Relaxed structures: TaNiP

Films of TaNiP with (010) faces were cut to different thicknesses. Each has the bulk's composition, and bare surfaces. The in-plane lattice was held at the bulk's, and all atoms relaxed.

TaNiP (Pnma), relaxed in r2SCAN+rVV10:
{"group": "Pnma", "cell": {"a": 6.067, "b": 3.553, "c": 7.04}, "sites": [["Ni", "4c", 0.1515, 0.25, 0.4303], ["P", "4c", 0.216, 0.75, 0.622], ["Ta", "4c", 0.0208, 0.25, 0.8338]]}

The (010) surface of TaNiP (Pnma), 3.6 Å film, relaxed in r2SCAN:
12
Lattice="7.0611 0 0 0 6.0829 0 0 0 14.7768" pbc="T T F"
Ni 3.315 0.977 6.333
P 0.27 1.762 6.301
Ni 0.216 4.019 6.333
P 3.261 4.804 6.301
Ta 4.972 3.039 7
Ta 5.62 6.081 7
Ta 1.442 0.002 7.777
Ta 2.089 3.044 7.777
Ni 6.845 2.064 8.443
Ni 3.746 5.106 8.443
P 3.8 1.279 8.476
P 6.791 4.321 8.476

The (010) surface of TaNiP (Pnma), 3.6 Å film, relaxed in PBEsol:
12
Lattice="7.0333 0 0 0 6.0494 0 0 0 14.7768" pbc="T T F"
Ni 3.301 0.991 6.317
P 0.263 1.76 6.311
Ni 0.215 4.016 6.317
P 3.254 4.785 6.311
Ta 4.956 3.02 7.01
Ta 5.594 6.045 7.01
Ta 1.439 0.004 7.766
Ta 2.078 3.029 7.766
P 3.779 1.265 8.466
Ni 6.818 2.033 8.46
P 6.771 4.289 8.466
Ni 3.732 5.058 8.46

The (010) surface of TaNiP (Pnma), 3.6 Å film, relaxed in r2SCAN+rVV10:
12
Lattice="7.0407 0 0 0 6.0672 0 0 0 14.7768" pbc="T T F"
Ni 3.296 0.98 6.336
P 0.278 1.758 6.299
Ni 0.224 4.014 6.336
P 3.243 4.792 6.299
Ta 4.958 3.033 6.991
Ta 5.603 6.066 6.991
Ta 1.438 0.001 7.786
Ta 2.083 3.034 7.786
Ni 6.817 2.054 8.441
Ni 3.744 5.087 8.441
P 3.798 1.275 8.478
P 6.763 4.309 8.478

The (010) surface of TaNiP (Pnma), 5.3 Å film, relaxed in r2SCAN:
18
Lattice="7.0611 0 0 0 6.0829 0 0 0 16.5536" pbc="T T F"
P 0.769 1.641 6.359
P 2.762 4.683 6.359
Ni 3.004 0.893 6.623
Ni 0.527 3.935 6.623
Ta 5.78 0.171 6.66
Ta 4.811 3.213 6.66
P 4.393 1.38 8.277
Ni 6.726 2.154 8.277
Ta 2.314 2.946 8.277
P 6.199 4.421 8.277
Ni 3.866 5.196 8.277
Ta 1.217 5.988 8.277
Ta 5.78 0.171 9.894
Ni 3.004 0.893 9.931
Ta 4.811 3.213 9.894
Ni 0.527 3.935 9.931
P 0.769 1.641 10.195
P 2.762 4.683 10.195

The (010) surface of TaNiP (Pnma), 5.3 Å film, relaxed in PBEsol:
18
Lattice="7.0333 0 0 0 6.0494 0 0 0 16.5536" pbc="T T F"
P 0.787 1.632 6.363
P 2.73 4.656 6.363
Ni 2.993 0.887 6.614
Ni 0.524 3.912 6.614
Ta 5.766 0.173 6.669
Ta 4.784 3.198 6.669
P 4.37 1.372 8.277
Ni 6.71 2.147 8.277
Ta 2.299 2.924 8.277
P 6.18 4.396 8.277
Ni 3.84 5.172 8.277
Ta 1.218 5.949 8.277
Ta 5.766 0.173 9.885
Ni 2.993 0.887 9.94
Ta 4.784 3.198 9.885
Ni 0.524 3.912 9.94
P 0.787 1.632 10.19
P 2.73 4.656 10.19

The (010) surface of TaNiP (Pnma), 5.3 Å film, relaxed in r2SCAN+rVV10:
18
Lattice="7.0407 0 0 0 6.0672 0 0 0 16.5536" pbc="T T F"
P 0.761 1.638 6.356
P 2.76 4.672 6.356
Ni 2.996 0.893 6.62
Ni 0.524 3.927 6.62
Ta 5.755 0.168 6.656
Ta 4.806 3.202 6.656
P 4.376 1.378 8.277
Ni 6.703 2.144 8.277
Ta 2.302 2.94 8.277
P 6.185 4.412 8.277
Ni 3.858 5.178 8.277
Ta 1.218 5.973 8.277
Ta 5.755 0.168 9.897
Ni 2.996 0.893 9.933
Ta 4.806 3.202 9.897
Ni 0.524 3.927 9.933
P 0.761 1.638 10.198
P 2.76 4.672 10.198

The (010) surface of TaNiP (Pnma), 7.1 Å film, relaxed in r2SCAN:
24
Lattice="7.0611 0 0 0 6.0829 0 0 0 18.3304" pbc="T T F"
P 0.732 1.685 6.391
P 2.799 4.727 6.391
Ni 3.01 0.894 6.611
Ni 0.521 3.935 6.611
Ta 5.798 0.141 6.671
Ta 4.794 3.182 6.671
Ta 2.326 2.904 8.219
Ta 1.204 5.945 8.219
P 4.425 1.348 8.274
Ni 6.649 2.122 8.344
P 6.167 4.39 8.274
Ni 3.943 5.163 8.344
Ni 3.118 0.92 9.986
Ni 0.412 3.961 9.986
Ta 5.857 0.138 10.111
P 0.894 1.693 10.056
Ta 4.735 3.179 10.111
P 2.636 4.735 10.056
Ni 6.54 2.147 11.719
Ta 2.267 2.901 11.659
Ni 4.051 5.189 11.719
Ta 1.263 5.942 11.659
P 4.262 1.356 11.94
P 6.329 4.398 11.94

The (010) surface of TaNiP (Pnma), 7.1 Å film, relaxed in PBEsol:
24
Lattice="7.0333 0 0 0 6.0494 0 0 0 18.3304" pbc="T T F"
P 0.76 1.66 6.398
P 2.757 4.685 6.398
Ni 3 0.881 6.612
Ni 0.517 3.906 6.612
Ta 5.777 0.145 6.669
Ta 4.773 3.169 6.669
Ta 2.311 2.878 8.237
Ta 1.205 5.903 8.237
P 4.408 1.348 8.272
Ni 6.635 2.117 8.332
P 6.142 4.373 8.272
Ni 3.915 5.141 8.332
Ni 3.118 0.908 9.999
Ni 0.398 3.933 9.999
Ta 5.828 0.146 10.094
P 0.891 1.677 10.058
Ta 4.722 3.171 10.094
P 2.626 4.701 10.058
Ni 6.517 2.144 11.719
Ta 2.261 2.88 11.661
Ni 4.033 5.169 11.719
Ta 1.256 5.905 11.661
P 4.276 1.365 11.932
P 6.273 4.389 11.932

The (010) surface of TaNiP (Pnma), 7.1 Å film, relaxed in r2SCAN+rVV10:
24
Lattice="7.0407 0 0 0 6.0672 0 0 0 18.3304" pbc="T T F"
P 0.719 1.684 6.388
P 2.802 4.718 6.388
Ni 3.005 0.9 6.609
Ni 0.515 3.933 6.609
Ta 5.764 0.137 6.665
Ta 4.797 3.171 6.665
Ta 2.315 2.9 8.218
Ta 1.206 5.934 8.218
P 4.408 1.347 8.28
Ni 6.624 2.113 8.344
P 6.153 4.381 8.28
Ni 3.937 5.147 8.344
Ni 3.104 0.921 9.986
Ni 0.416 3.954 9.986
Ta 5.835 0.134 10.113
P 0.887 1.686 10.051
Ta 4.726 3.167 10.113
P 2.633 4.72 10.051
Ni 6.526 2.134 11.721
Ta 2.244 2.896 11.665
Ni 4.035 5.168 11.721
Ta 1.277 5.93 11.665
P 4.239 1.35 11.943
P 6.322 4.383 11.943
